Relaxed structures: Te

The crystal structure of Te was changed from P3121 to C2/m, Pmc21, P3221 or R-3m. The composition was held, and the atoms and the lattice relaxed within each structure's symmetry.

Te (C2/m), unstable to distortion according to a learned potential, relaxed in PBE+D3(BJ):
{"group": "C2/m", "cell": {"a": 7.651, "b": 4.447, "c": 5.533, "beta": 90.24}, "sites": [["Te", "2a", 0, 0, 0], ["Te", "4i", 0.1708, 0.5, 0.3334]]}

Te (Cmmm), relaxed in PBE+D3(BJ):
{"group": "Cmmm", "cell": {"a": 4.425, "b": 4.487, "c": 3.156}, "sites": [["Te", "2d", 0, 0, 0.5]]}

Te (Pm-3m), relaxed in PBE+D3(BJ):
{"group": "Pm-3m", "cell": {"a": 3.153}, "sites": [["Te", "1b", 0.5, 0.5, 0.5]]}
